Relaxed structures: NaLiClI

In NaLiClI, every Li atom was replaced by Cu, Ag or In. Each began in the structure of NaLiClI, and the atoms and the lattice relaxed within its symmetry.

NaLiClI (P4/mmm), unstable to distortion according to a learned potential, relaxed in PBEsol (GPAW):
{"group": "P4/mmm", "cell": {"a": 4.037, "c": 6.064}, "sites": [["Cl", "1b", 0, 0, 0.5], ["I", "1c", 0.5, 0.5, 0], ["Li", "1a", 0, 0, 0], ["Na", "1d", 0.5, 0.5, 0.5]]}

NaInClI (P4/mmm), held on the lattice of NaLiClI, relaxed in PBEsol (GPAW):
{"group": "P4/mmm", "cell": {"a": 4.037, "c": 6.063}, "sites": [["Cl", "1b", 0, 0, 0.5], ["I", "1c", 0.5, 0.5, 0], ["In", "1a", 0, 0, 0], ["Na", "1d", 0.5, 0.5, 0.5]]}
